Relaxed structures from a DFT study of Nb on Ge's site in GeTe (R3m)

They can include metastable forms and reference structures, such as a clean host or a free molecule. Learned potentials proposed many of the starting structures, and made any amorphous part.

A periodic cell (Ge24NbTe25, charge +3), relaxed in r2SCAN+rVV10:
50
Lattice="0 0 -10.8076 10.4285 6.0209 -3.6025 0 -12.0418 -3.6025" pbc="T T T"
Ge 8.324 -4.853 -14.406
Ge 10.404 -1.176 -14.4
Te 0.038 -9.756 -13.178
Te 8.513 4.91 -13.078
Te 2.099 -6.06 -12.954
Te 4.21 -2.43 -12.952
Te 6.308 1.231 -12.966
Te 6.284 -6.035 -12.91
Te 8.367 -2.419 -12.902
Ge 2.045 -3.667 -10.864
Ge 6.119 -3.573 -10.944
Ge 4.194 0.032 -10.873
Ge 4.136 -7.242 -10.825
Ge 10.409 -3.612 -10.834
Ge 8.29 -0.011 -10.847
Ge 6.211 3.584 -10.839
Ge 10.393 3.615 -10.804
Te 2.002 -1.121 -9.583
Te 4.168 -4.792 -9.362
Te 6.234 -1.178 -9.352
Te 2.088 -8.451 -9.292
Te 0.027 -4.818 -9.317
Te 8.372 -4.817 -9.267
Te 4.189 2.413 -9.334
Te 8.347 2.436 -9.31
Ge 8.28 -2.427 -7.256
Ge 10.398 1.062 -7.34
Ge 8.318 4.801 -7.259
Ge 2.08 -6.02 -7.227
Ge 6.27 -6.011 -7.246
Ge 4.189 -2.446 -7.197
Ge 2.058 1.181 -7.186
Ge 6.23 1.174 -7.226
Te 4.225 -7.197 -5.761
Te 8.366 -0.017 -5.757
Te 0.007 -7.187 -5.743
Te 2.095 -3.594 -5.7
Te 6.271 -3.597 -5.711
Te 0 -0.003 -5.671
Te 4.16 0.006 -5.684
Te 6.264 3.612 -5.713
Ge 4.307 2.486 -3.763
Ge 2.131 -8.432 -3.666
Ge 4.136 -4.866 -3.644
Ge 2.072 -1.219 -3.63
Ge 6.258 -1.217 -3.621
Ge 8.359 2.405 -3.642
Te 0.013 -2.388 -2.065
Te 2.076 1.199 -2.127
Nb 0.038 0.02 -0.477

A periodic cell (Ge24NbTe25, charge +1, atomic moments summing to 1.4 μB), relaxed in r2SCAN+rVV10:
50
Lattice="0 0 -10.8076 10.4285 6.0209 -3.6025 0 -12.0418 -3.6025" pbc="T T T"
Ge 8.319 -4.86 -14.433
Ge 10.392 -1.173 -14.426
Te 0.05 -9.721 -13.098
Te 2.116 -6.04 -12.956
Te 8.418 4.857 -12.999
Te 6.278 -6.028 -12.919
Te 4.207 -2.404 -12.949
Te 8.364 -2.402 -12.928
Te 6.291 1.218 -12.949
Ge 4.153 -7.259 -10.853
Ge 6.145 -3.586 -10.9
Ge 10.425 -3.602 -10.897
Ge 4.172 -0.002 -10.867
Ge 8.308 -0.01 -10.86
Ge 2.058 -3.633 -10.839
Ge 6.237 3.596 -10.84
Ge 10.38 3.614 -10.834
Te 2.037 -1.127 -9.499
Te 6.26 -1.176 -9.351
Te 2.109 -8.433 -9.322
Te 0.023 -4.809 -9.327
Te 4.18 -4.8 -9.348
Te 8.429 -4.794 -9.313
Te 4.2 2.422 -9.333
Te 8.351 2.427 -9.315
Ge 10.401 1.092 -7.294
Ge 6.224 1.197 -7.252
Ge 6.248 -6.057 -7.227
Ge 2.074 -6.02 -7.237
Ge 4.187 -2.458 -7.223
Ge 8.318 -2.432 -7.236
Ge 2.077 1.195 -7.227
Ge 8.329 4.808 -7.247
Te 0.027 -7.2 -5.742
Te 4.203 -7.209 -5.745
Te 2.105 -3.601 -5.731
Te 6.279 -3.602 -5.723
Te 0.02 0.01 -5.715
Te 4.185 0.017 -5.718
Te 8.368 -0.006 -5.746
Te 6.273 3.618 -5.719
Nb 10.387 5.994 -3.934
Ge 2.088 -8.435 -3.665
Ge 4.147 -4.848 -3.659
Ge 2.093 -1.217 -3.697
Ge 4.2 2.421 -3.698
Ge 6.254 -1.222 -3.63
Ge 8.31 2.412 -3.625
Te 2.038 1.172 -2.152
Te 0.065 -2.348 -2.111

A periodic cell (Ge24NbTe25, charge -1), relaxed in r2SCAN+rVV10:
50
Lattice="0 0 -10.8076 10.4285 6.0209 -3.6025 0 -12.0418 -3.6025" pbc="T T T"
Te 10.328 -3.72 -16.34
Ge 1.841 -9.282 -14.534
Ge 8.286 -4.889 -14.506
Ge 10.388 -1.147 -14.469
Te 8.595 4.962 -13.068
Te 8.34 -2.348 -12.961
Te 4.244 -2.332 -12.889
Te 6.332 1.284 -12.938
Te 2.156 -5.961 -12.844
Te 6.285 -6.017 -12.808
Ge 10.355 -3.558 -11.055
Ge 4.189 -7.26 -10.953
Ge 2.038 -3.775 -10.974
Ge 6.146 -3.519 -10.92
Ge 3.31 0.211 -10.934
Ge 10.338 3.599 -10.903
Ge 8.344 -0.057 -10.772
Ge 6.22 3.592 -10.783
Te 2.167 -8.393 -9.335
Te 0.057 -4.81 -9.338
Te 4.271 -4.747 -9.315
Te 10.41 6.009 -9.305
Te 8.651 -4.775 -9.185
Te 6.346 -1.172 -9.241
Te 8.358 2.434 -9.206
Te 4.261 2.458 -9.196
Te 1.944 -1.24 -9.137
Ge 4.364 -9.52 -7.445
Ge 8.177 -2.37 -7.37
Ge 2.118 -6.065 -7.254
Ge 6.27 -6.042 -7.279
Ge 4.199 -2.471 -7.267
Ge 6.238 1.234 -7.347
Ge 2.034 1.172 -7.226
Ge 8.412 4.857 -7.222
Te 2.041 -10.862 -6.201
Te 2.136 -3.644 -5.758
Te 0.1 -7.199 -5.683
Te 4.275 -7.199 -5.733
Te 6.288 -3.567 -5.734
Te 4.245 0.054 -5.731
Te 8.452 0.052 -5.709
Te 6.348 3.666 -5.701
Ge 2.099 -1.294 -3.852
Ge 0.022 -4.959 -3.714
Ge 6.235 -1.153 -3.652
Ge 8.332 2.429 -3.677
Ge 4.12 -4.786 -3.568
Te 0.189 -2.159 -1.984
Nb 0.522 0.301 -0.209

A periodic cell (Ge24NbTe25, charge -1, atomic moments summing to 1.4 μB), relaxed in r2SCAN+rVV10:
50
Lattice="0 0 -10.8076 10.4285 6.0209 -3.6025 0 -12.0418 -3.6025" pbc="T T T"
Te 10.35 -3.682 -16.382
Ge 1.96 -9.262 -14.485
Ge 8.284 -4.883 -14.506
Ge 10.394 -1.144 -14.455
Ge 4.121 -4.775 -14.369
Te 8.595 4.963 -13.092
Te 8.337 -2.364 -12.973
Te 2.148 -5.982 -12.863
Te 6.272 -6.001 -12.851
Te 4.245 -2.331 -12.886
Te 6.323 1.278 -12.945
Ge 10.313 -3.542 -11.032
Ge 4.154 -7.222 -10.905
Ge 8.397 -7.193 -10.858
Ge 2.05 -3.74 -10.934
Ge 6.19 -3.507 -10.871
Ge 3.385 0.303 -10.883
Ge 10.341 3.595 -10.902
Ge 8.353 -0.061 -10.764
Ge 6.238 3.603 -10.785
Te 2.148 -8.386 -9.328
Te 6.335 -8.383 -9.312
Te 0.051 -4.806 -9.331
Te 4.256 -4.745 -9.305
Te 6.323 -1.169 -9.258
Te 10.411 6.011 -9.321
Te 8.582 -4.797 -9.238
Te 1.984 -1.241 -9.179
Te 8.368 2.416 -9.247
Te 4.29 2.474 -9.157
Ge 2.109 -6.079 -7.274
Ge 6.262 -6.041 -7.264
Ge 4.205 -2.47 -7.253
Ge 8.213 -2.378 -7.326
Ge 2.006 1.158 -7.266
Ge 6.255 1.185 -7.299
Te 2.022 -10.873 -6.214
Te 2.12 -3.64 -5.769
Te 0.102 -7.198 -5.68
Te 4.267 -7.205 -5.74
Te 6.287 -3.577 -5.726
Te 4.243 0.032 -5.724
Te 8.448 0.04 -5.7
Ge 2.088 -1.336 -3.829
Ge 4.358 2.517 -3.834
Ge 0.057 -4.927 -3.664
Ge 6.217 -1.153 -3.672
Ge 8.329 2.422 -3.661
Te 0.135 -2.208 -2.036
Nb 0.494 0.286 -0.286

A periodic cell (Ge24NbTe25, charge -3), relaxed in r2SCAN+rVV10:
50
Lattice="0 0 -10.8076 10.4285 6.0209 -3.6025 0 -12.0418 -3.6025" pbc="T T T"
Ge 8.448 -4.825 -14.461
Te 4.139 -9.622 -12.858
Te 6.168 -6.07 -12.877
Te 1.975 -6.045 -12.866
Te 8.311 -2.409 -12.91
Te 6.208 1.241 -12.89
Te 10.386 1.161 -12.912
Te 4.101 -2.413 -12.828
Te 8.367 4.776 -12.758
Te 0.027 -9.81 -12.63
Ge 4.186 -7.154 -10.951
Ge 0.029 -7.148 -10.978
Ge 2.092 -3.598 -10.858
Ge 6.131 -3.523 -10.928
Ge 4.24 0.013 -10.907
Ge 8.307 -0.027 -10.932
Ge 6.214 3.556 -10.823
Te 8.506 -4.955 -9.87
Te 1.851 -1.104 -9.45
Te 2.113 -8.417 -9.386
Te 6.205 -8.371 -9.25
Te 4.13 -4.742 -9.297
Te 6.196 -1.193 -9.335
Te 10.39 -1.205 -9.321
Te 8.236 2.278 -9.289
Ge 8.507 4.706 -7.633
Ge 0.126 -9.516 -7.487
Nb 9.861 -5.701 -7.479
Ge 4.34 -9.52 -7.435
Ge 7.104 -5.779 -7.388
Ge 8.664 -3.348 -7.416
Ge 0.183 -2.349 -7.433
Ge 2.214 1.191 -7.304
Ge 6.277 1.313 -7.25
Ge 2.026 -6.041 -7.21
Ge 4.218 -2.47 -7.16
Ge 10.277 1.188 -7.092
Te 2.08 -3.603 -5.717
Te 0.065 -0.065 -5.712
Te 1.754 -10.87 -5.582
Te 4.081 -7.224 -5.583
Te 8.287 0.077 -5.589
Te 10.322 3.801 -5.623
Te 6.159 -3.628 -5.454
Te 4.148 -0.015 -5.544
Ge 2.215 -8.345 -3.831
Ge 4.269 -4.802 -3.765
Ge 8.373 2.383 -3.77
Ge 2.102 -1.131 -3.665
Ge 6.193 -1.296 -3.634

A periodic cell (Ge24NbTe25, charge -2, atomic moments summing to 0.7 μB), relaxed in r2SCAN+rVV10:
50
Lattice="0 0 -10.8076 10.4285 6.0209 -3.6025 0 -12.0418 -3.6025" pbc="T T T"
Ge 8.46 -4.828 -14.5
Te 4.134 -9.621 -12.874
Te 6.182 -6.058 -12.892
Te 1.988 -6.027 -12.875
Te 4.11 -2.401 -12.856
Te 8.323 -2.404 -12.928
Te 6.207 1.23 -12.923
Te 10.395 1.173 -12.926
Te 8.384 4.787 -12.775
Te 0.08 -9.764 -12.673
Ge 0.019 -7.162 -10.95
Ge 4.189 -7.164 -10.938
Ge 6.117 -3.523 -10.926
Ge 8.287 -0.055 -10.897
Ge 4.203 -0.004 -10.889
Ge 2.072 -3.606 -10.847
Ge 6.206 3.575 -10.803
Te 8.472 -4.941 -9.844
Te 1.845 -1.088 -9.475
Te 2.11 -8.41 -9.368
Te 6.221 -8.363 -9.282
Te 4.139 -4.739 -9.3
Te 6.185 -1.186 -9.339
Te 10.375 -1.212 -9.302
Te 8.255 2.304 -9.323
Ge 8.495 4.712 -7.59
Ge 0.098 -9.533 -7.487
Nb 9.905 -5.702 -7.476
Ge 8.639 -3.342 -7.389
Ge 0.18 -2.358 -7.409
Ge 7.008 -5.746 -7.293
Ge 2.203 1.198 -7.264
Ge 6.304 1.317 -7.269
Ge 2.029 -6.06 -7.181
Ge 4.205 -2.501 -7.155
Ge 10.304 1.143 -7.12
Te 2.076 -3.604 -5.713
Te 0.062 -0.048 -5.72
Te 1.777 -10.833 -5.598
Te 4.092 -7.224 -5.604
Te 4.179 0.005 -5.564
Te 8.3 0.052 -5.615
Te 10.331 3.774 -5.63
Te 6.166 -3.633 -5.489
Ge 4.34 2.496 -3.857
Ge 2.22 -8.323 -3.812
Ge 4.261 -4.849 -3.772
Ge 8.368 2.301 -3.775
Ge 6.203 -1.249 -3.603
Ge 2.098 -1.118 -3.624

A periodic cell (Ge24NbTe25, charge -2, atomic moments summing to 1.9 μB), relaxed in r2SCAN+rVV10:
50
Lattice="0 0 -10.8076 10.4285 6.0209 -3.6025 0 -12.0418 -3.6025" pbc="T T T"
Ge 8.453 -4.844 -14.501
Ge 6.253 -1.216 -14.409
Te 4.148 -9.624 -12.89
Te 6.21 -6.059 -12.9
Te 2.013 -6.027 -12.893
Te 4.13 -2.388 -12.887
Te 8.359 -2.39 -12.926
Te 6.195 1.218 -12.896
Te 10.409 1.2 -12.937
Te 0.056 -9.743 -12.753
Te 8.402 4.788 -12.782
Ge 0.028 -7.151 -10.922
Ge 4.215 -7.178 -10.931
Ge 2.084 -3.584 -10.859
Ge 6.102 -3.512 -10.932
Ge 4.18 0.019 -10.932
Ge 8.278 -0.046 -10.894
Ge 6.215 3.571 -10.82
Te 8.5 -4.888 -9.814
Te 1.864 -1.081 -9.46
Te 2.135 -8.409 -9.376
Te 6.223 -8.383 -9.264
Te 4.142 -4.736 -9.321
Te 6.172 -1.178 -9.344
Te 10.369 -1.201 -9.286
Te 8.298 2.353 -9.338
Ge 0.153 -9.564 -7.481
Nb 9.953 -5.78 -7.495
Ge 8.461 4.681 -7.505
Ge 0.131 -2.366 -7.368
Ge 8.473 -3.315 -7.323
Ge 2.183 1.157 -7.295
Ge 6.3 1.313 -7.268
Ge 2.017 -6.058 -7.172
Ge 6.963 -5.73 -7.249
Ge 4.189 -2.469 -7.171
Ge 10.332 1.089 -7.199
Te 2.071 -3.598 -5.687
Te 0.047 -0.034 -5.699
Te 1.812 -10.863 -5.574
Te 4.095 -7.231 -5.621
Te 4.172 0.022 -5.606
Te 8.311 0.054 -5.629
Te 10.331 3.775 -5.6
Te 6.159 -3.628 -5.494
Ge 2.234 -8.355 -3.822
Ge 8.352 2.297 -3.799
Ge 4.319 2.492 -3.838
Ge 4.226 -4.873 -3.709
Ge 2.082 -1.135 -3.652

A periodic cell (Ge24NbTe25, atomic moments summing to 2 μB), relaxed in r2SCAN+rVV10:
50
Lattice="0 0 -10.8076 10.4285 6.0209 -3.6025 0 -12.0418 -3.6025" pbc="T T T"
Ge 8.315 -4.859 -14.45
Ge 10.39 -1.171 -14.447
Te 0.037 -9.672 -13.042
Te 2.116 -6.03 -12.958
Te 6.284 1.209 -12.955
Te 8.409 4.853 -12.983
Te 6.259 -6.025 -12.939
Te 4.194 -2.406 -12.945
Te 8.357 -2.407 -12.945
Ge 4.157 -7.267 -10.851
Ge 10.415 -3.607 -10.902
Ge 8.324 -0.006 -10.868
Ge 10.38 3.608 -10.85
Ge 2.097 -3.608 -10.829
Ge 6.199 -3.595 -10.848
Ge 4.171 -0.03 -10.848
Ge 6.241 3.598 -10.842
Te 8.428 -4.843 -9.354
Te 2.075 -1.159 -9.441
Te 6.269 -1.178 -9.353
Te 2.102 -8.431 -9.328
Te 0.022 -4.807 -9.342
Te 4.192 -4.804 -9.325
Te 4.195 2.42 -9.328
Te 8.343 2.409 -9.334
Ge 6.217 1.206 -7.251
Ge 8.328 4.806 -7.308
Ge 6.251 -6.058 -7.22
Ge 2.068 -6.026 -7.239
Ge 4.187 -2.465 -7.247
Ge 8.356 -2.412 -7.225
Ge 10.416 1.142 -7.244
Ge 2.086 1.201 -7.249
Te 4.19 -7.212 -5.75
Te 0.018 -7.211 -5.737
Te 2.098 -3.604 -5.745
Te 6.279 -3.604 -5.737
Te 0.015 0.005 -5.738
Te 4.182 0.008 -5.728
Te 8.365 0.005 -5.726
Te 6.269 3.618 -5.729
Nb 10.416 6.01 -3.853
Ge 4.156 -4.838 -3.668
Ge 2.086 -1.223 -3.701
Ge 4.187 2.411 -3.697
Ge 2.062 -8.423 -3.644
Ge 6.246 -1.224 -3.634
Ge 8.312 2.417 -3.62
Te 0.021 -2.323 -2.152
Te 2.018 1.161 -2.155

A periodic cell (Ge24NbTe25, charge +2, atomic moments summing to 0.7 μB), relaxed in r2SCAN+rVV10:
50
Lattice="0 0 -10.8076 10.4285 6.0209 -3.6025 0 -12.0418 -3.6025" pbc="T T T"
Ge 8.322 -4.856 -14.421
Ge 10.394 -1.183 -14.411
Te 0.046 -9.734 -13.147
Te 2.107 -6.048 -12.953
Te 6.301 1.228 -12.96
Te 8.475 4.888 -13.041
Te 6.283 -6.032 -12.915
Te 4.206 -2.414 -12.944
Te 8.36 -2.41 -12.91
Ge 2.048 -3.654 -10.853
Ge 6.127 -3.577 -10.929
Ge 10.419 -3.617 -10.855
Ge 4.185 0.015 -10.882
Ge 4.138 -7.259 -10.835
Ge 8.304 -0.007 -10.85
Ge 6.24 3.599 -10.847
Ge 10.388 3.612 -10.819
Te 2.019 -1.121 -9.553
Te 4.171 -4.8 -9.357
Te 6.246 -1.178 -9.351
Te 2.093 -8.448 -9.302
Te 0.021 -4.817 -9.325
Te 8.399 -4.815 -9.273
Te 4.204 2.423 -9.35
Te 8.351 2.432 -9.314
Ge 10.4 1.074 -7.32
Ge 8.331 4.805 -7.251
Ge 2.079 -6.02 -7.233
Ge 6.261 -6.034 -7.244
Ge 4.179 -2.452 -7.207
Ge 8.297 -2.428 -7.244
Ge 2.065 1.188 -7.211
Ge 6.217 1.183 -7.234
Te 4.218 -7.203 -5.757
Te 8.361 -0.012 -5.751
Te 0.017 -7.195 -5.736
Te 2.096 -3.602 -5.71
Te 6.272 -3.601 -5.72
Te 0.009 0.002 -5.692
Te 4.166 0.01 -5.7
Te 6.26 3.61 -5.707
Nb 0.003 -12.039 -4.003
Ge 2.106 -8.429 -3.676
Ge 2.078 -1.213 -3.661
Ge 4.272 2.461 -3.736
Ge 4.15 -4.853 -3.647
Ge 6.256 -1.217 -3.628
Ge 8.339 2.411 -3.643
Te 0.038 -2.361 -2.078
Te 2.055 1.18 -2.123

A periodic cell (Ge24NbTe25, charge -1, atomic moments summing to 1.5 μB), relaxed in r2SCAN+rVV10:
50
Lattice="0 0 -10.8076 10.4285 6.0209 -3.6025 0 -12.0418 -3.6025" pbc="T T T"
Ge 8.341 -4.87 -14.461
Ge 10.397 -1.196 -14.437
Te 0.025 -9.706 -13.002
Te 2.109 -6.059 -12.951
Te 8.355 4.797 -12.967
Te 6.258 -6.06 -12.931
Te 4.182 -2.43 -12.939
Te 8.352 -2.442 -12.941
Te 6.241 1.161 -12.895
Ge 4.184 -0.044 -10.88
Ge 8.322 -0.004 -10.856
Ge 10.427 3.617 -10.888
Ge 4.171 -7.298 -10.845
Ge 2.097 -3.607 -10.815
Ge 6.221 -3.635 -10.821
Ge 6.221 3.558 -10.826
Te 2.055 -1.193 -9.383
Te 2.091 -8.473 -9.322
Te 8.411 -4.891 -9.339
Te 0.005 -4.83 -9.341
Te 4.181 -4.84 -9.32
Te 6.26 -1.207 -9.344
Te 4.157 2.365 -9.297
Te 8.335 2.395 -9.325
Te 10.405 5.978 -9.292
Ge 8.375 4.802 -7.368
Ge 0.011 -9.663 -7.276
Ge 2.085 1.169 -7.275
Ge 6.234 1.208 -7.261
Ge 2.065 -6.052 -7.228
Ge 6.237 -6.1 -7.222
Ge 4.187 -2.468 -7.236
Ge 8.369 -2.435 -7.208
Ge 10.412 1.155 -7.214
Te 4.16 -7.257 -5.714
Te 0.009 -7.244 -5.727
Te 2.084 -3.629 -5.738
Te 6.271 -3.636 -5.733
Te 4.163 -0.017 -5.716
Te 8.35 -0.02 -5.711
Te 6.237 3.572 -5.663
Te 10.417 3.666 -5.73
Ge 4.266 2.424 -3.751
Nb 10.392 5.968 -3.795
Ge 2.071 -8.45 -3.661
Ge 4.168 -4.865 -3.657
Ge 2.089 -1.22 -3.696
Ge 6.248 -1.239 -3.623
Ge 8.284 2.405 -3.631
Te 1.959 1.095 -2.071

A periodic cell (Ge24NbTe25, charge -1, atomic moments summing to 1.4 μB), relaxed in r2SCAN+rVV10:
50
Lattice="0 0 -10.8076 10.4285 6.0209 -3.6025 0 -12.0418 -3.6025" pbc="T T T"
Te 10.338 -3.82 -16.674
Ge 8.381 -4.742 -14.445
Ge 10.385 -1.14 -14.418
Te 4.177 -2.42 -12.954
Te 2.069 -6.066 -12.948
Te 6.216 -6.042 -12.892
Te 8.332 -2.344 -12.887
Te 10.421 1.227 -12.93
Te 6.184 1.191 -12.844
Te 8.371 4.83 -12.451
Ge 4.25 0.057 -11
Ge 4.189 -7.21 -10.903
Ge 6.132 -3.583 -10.89
Ge 8.27 0.015 -10.867
Ge 2.086 -3.651 -10.787
Ge 6.165 3.552 -10.781
Te 8.483 -4.824 -9.469
Te 1.861 -1.188 -9.471
Te 2.103 -8.448 -9.34
Te 4.181 -4.8 -9.313
Te 6.21 -1.201 -9.345
Te 10.423 -1.2 -9.349
Te 4.134 2.383 -9.282
Te 8.308 2.38 -9.288
Ge 0.081 -9.587 -7.398
Ge 6.994 -6.216 -7.399
Ge 8.348 4.819 -7.422
Ge 10.397 1.077 -7.288
Ge 2.078 1.194 -7.328
Ge 6.284 1.204 -7.298
Ge 2.042 -6.06 -7.249
Ge 4.211 -2.485 -7.217
Ge 0.089 -2.417 -7.236
Ge 8.317 -2.394 -7.18
Te 6.27 3.616 -5.759
Te 2.142 -3.661 -5.683
Te 6.277 -3.634 -5.725
Te 0.038 0.021 -5.715
Te 4.169 0.016 -5.738
Te 8.367 -0.003 -5.711
Te 4.128 -7.288 -5.64
Ge 2.181 -8.393 -3.796
Ge 2.169 -1.163 -3.8
Ge 8.545 3.144 -3.799
Nb 9.987 5.763 -3.815
Ge 4.151 -4.891 -3.664
Ge 6.205 -1.227 -3.647
Ge 4.107 2.366 -3.544
Te 0.065 -2.285 -2.268
Te 1.921 1.105 -2.065

A periodic cell (Ge24NbTe25, charge -1), relaxed in r2SCAN+rVV10:
50
Lattice="0 0 -10.8076 10.4285 6.0209 -3.6025 0 -12.0418 -3.6025" pbc="T T T"
Te 10.31 -3.916 -16.713
Ge 8.351 -4.809 -14.416
Ge 10.384 -1.163 -14.397
Te 2.06 -6.103 -12.938
Te 6.219 -6.077 -12.858
Te 4.184 -2.449 -12.95
Te 8.339 -2.36 -12.877
Te 10.426 1.206 -12.901
Te 6.171 1.16 -12.807
Te 8.325 4.782 -12.434
Ge 4.229 0.039 -11.003
Ge 4.207 -7.262 -10.89
Ge 6.098 -3.598 -10.9
Ge 8.236 -0.016 -10.869
Ge 2.07 -3.682 -10.772
Ge 6.148 3.52 -10.751
Te 8.522 -4.786 -9.457
Te 1.784 -1.201 -9.508
Te 2.121 -8.48 -9.339
Te 4.166 -4.815 -9.32
Te 6.194 -1.224 -9.334
Te 10.421 -1.214 -9.342
Te 8.296 2.364 -9.258
Te 4.119 2.352 -9.25
Ge 0.091 -9.596 -7.427
Ge 7.046 -6.158 -7.358
Ge 10.384 1.021 -7.296
Ge 2.053 1.154 -7.317
Ge 6.27 1.212 -7.292
Ge 8.322 4.777 -7.315
Ge 2.052 -6.086 -7.217
Ge 4.213 -2.508 -7.191
Ge 0.041 -2.438 -7.217
Ge 8.307 -2.427 -7.167
Te 2.151 -3.679 -5.672
Te 6.286 -3.653 -5.695
Te 0.033 -0.007 -5.683
Te 4.171 0.013 -5.736
Te 8.365 -0.043 -5.717
Te 6.277 3.596 -5.693
Te 4.113 -7.316 -5.608
Nb 9.89 5.685 -3.912
Ge 2.17 -8.441 -3.795
Ge 2.186 -1.184 -3.829
Ge 8.644 3.123 -3.755
Ge 4.13 -4.943 -3.668
Ge 6.207 -1.239 -3.616
Ge 4.094 2.336 -3.533
Te 0.139 -2.306 -2.253
Te 1.93 1.089 -2.081

A periodic cell (Ge24NbTe25, charge -3), relaxed in r2SCAN+rVV10:
50
Lattice="0 0 -10.8076 10.4285 6.0209 -3.6025 0 -12.0418 -3.6025" pbc="T T T"
Te 10.245 -3.898 -16.725
Ge 4.229 -5 -14.455
Ge 8.396 -4.774 -14.518
Ge 10.373 -1.197 -14.504
Te 2.051 -6.159 -12.963
Te 4.229 -2.437 -13
Te 8.331 -2.408 -12.96
Te 6.217 -6.078 -12.882
Te 10.412 1.151 -12.945
Te 6.136 1.172 -12.85
Te 8.237 4.744 -12.577
Ge 4.166 0.036 -11.073
Ge 4.156 -7.28 -10.91
Ge 6.147 -3.618 -10.882
Ge 8.228 0.12 -10.857
Ge 2.108 -3.742 -10.762
Ge 6.114 3.514 -10.771
Te 1.754 -1.241 -9.525
Te 2.062 -8.47 -9.404
Te 8.472 -4.374 -9.369
Te 6.134 -1.181 -9.359
Te 4.247 -4.864 -9.278
Te 4.081 2.345 -9.29
Te 8.284 2.381 -9.283
Te 10.403 5.991 -9.312
Ge 0.057 -9.533 -7.426
Ge 6.98 -6.128 -7.445
Ge 2.07 -6.053 -7.289
Ge 4.168 -2.477 -7.298
Ge 0.077 -2.407 -7.319
Ge 1.968 1.119 -7.331
Ge 10.382 1.091 -7.284
Ge 6.214 1.2 -7.31
Ge 8.256 -2.341 -7.157
Ge 8.534 4.915 -6.332
Te 0.014 -7.176 -5.795
Te 2.096 -3.639 -5.756
Te 4.14 -0.016 -5.797
Te 6.214 -3.616 -5.738
Te 8.348 0.076 -5.68
Te 4.093 -7.33 -5.643
Te 6.027 3.469 -5.528
Nb 9.797 5.644 -4.077
Ge 2.126 -8.473 -3.868
Ge 2.214 -1.224 -3.824
Ge 8.624 3.069 -3.843
Ge 6.229 -1.224 -3.69
Ge 4.165 2.392 -3.698
Te 0.458 -2.533 -2.168
Te 1.697 0.969 -2.002

A periodic cell (Ge24NbTe25, charge -3), relaxed in r2SCAN+rVV10:
50
Lattice="0 0 -10.8076 10.4285 6.0209 -3.6025 0 -12.0418 -3.6025" pbc="T T T"
Ge 8.788 -5.158 -15.119
Ge 10.342 -1.108 -14.418
Te 0.035 -9.26 -13.034
Te 2.196 -6.013 -12.865
Te 8.094 4.643 -12.868
Te 4.294 -2.453 -12.744
Te 8.488 -2.387 -12.705
Te 6.338 1.179 -12.741
Te 6.335 -6.098 -12.628
Ge 10.381 4.13 -11.513
Ge 4.291 -7.233 -11.134
Ge 4.264 -0.069 -11.11
Ge 8.297 -0.115 -11.067
Ge 2 -3.71 -11.039
Ge 6.14 -3.687 -10.99
Ge 6.036 3.454 -10.816
Nb 0.019 -0.011 -10.072
Te 2.445 -1.394 -9.433
Te 6.343 -1.156 -9.267
Te 0.088 -4.758 -9.187
Te 4.246 -4.812 -9.182
Te 4.143 2.365 -9.144
Te 2.095 -8.457 -8.982
Te 8.343 2.47 -9.019
Te 10.365 5.96 -8.929
Te 8.542 -4.922 -8.749
Ge 1.407 0.791 -7.97
Ge 6.215 -5.939 -7.496
Ge 6.328 1.27 -7.529
Ge 0.064 -9.668 -7.434
Ge 8.234 -2.476 -7.434
Ge 10.323 1.097 -7.372
Ge 2.044 -6.19 -7.346
Ge 8.334 4.782 -7.348
Ge 4.23 -2.572 -7.212
Te 6.371 -3.611 -5.582
Te 8.401 0.017 -5.576
Te 4.218 -7.187 -5.532
Te 0.045 -7.138 -5.537
Te 2.196 -3.544 -5.503
Te 6.198 3.551 -5.484
Te 4.173 -0.021 -5.376
Ge 2.094 -8.351 -3.906
Ge 4.069 -4.841 -3.863
Ge 8.413 2.29 -3.897
Ge 2.103 -1.172 -3.832
Ge 4.171 2.381 -3.785
Ge 6.113 -1.197 -3.742
Te 2.01 1.134 -1.696
Te 0.034 -2.229 -1.551

A periodic cell (Ge24NbTe25, charge -1, atomic moments summing to 1.4 μB), relaxed in r2SCAN+rVV10:
50
Lattice="0 0 -10.8076 10.4285 6.0209 -3.6025 0 -12.0418 -3.6025" pbc="T T T"
Te 10.307 -3.869 -16.757
Ge 8.38 -4.791 -14.472
Ge 10.379 -1.192 -14.47
Ge 4.223 -4.974 -14.444
Te 2.067 -6.134 -12.979
Te 4.22 -2.454 -12.989
Te 8.323 -2.404 -12.953
Te 10.414 1.182 -12.977
Te 6.239 -6.079 -12.891
Te 6.178 1.183 -12.892
Te 8.321 4.792 -12.697
Ge 4.172 0.026 -11.02
Ge 4.129 -7.257 -10.9
Ge 6.134 -3.613 -10.915
Ge 2.103 -3.697 -10.79
Ge 8.248 0.106 -10.845
Ge 6.143 3.534 -10.802
Te 1.816 -1.2 -9.557
Te 2.042 -8.464 -9.372
Te 6.163 -1.178 -9.378
Te 4.223 -4.88 -9.324
Te 8.422 -4.449 -9.322
Te 4.101 2.355 -9.337
Te 8.296 2.408 -9.292
Te 10.398 5.99 -9.294
Ge 0.056 -9.525 -7.383
Ge 6.759 -6.099 -7.448
Ge 2.088 -6.059 -7.263
Ge 4.173 -2.477 -7.27
Ge 0.054 -2.406 -7.271
Ge 1.967 1.123 -7.279
Ge 10.377 1.078 -7.314
Ge 6.223 1.164 -7.295
Ge 8.292 -2.369 -7.185
Ge 8.439 4.86 -6.356
Te 0 -7.173 -5.786
Te 6.242 -3.635 -5.773
Te 4.13 -0.041 -5.769
Te 4.125 -7.303 -5.686
Te 2.094 -3.647 -5.749
Te 8.323 0.061 -5.719
Te 6.027 3.468 -5.57
Nb 9.941 5.725 -4.065
Ge 2.119 -8.462 -3.812
Ge 2.215 -1.23 -3.782
Ge 8.538 2.856 -3.837
Ge 6.23 -1.207 -3.661
Ge 4.161 2.388 -3.632
Te 0.364 -2.543 -2.118
Te 1.782 1.018 -2.057
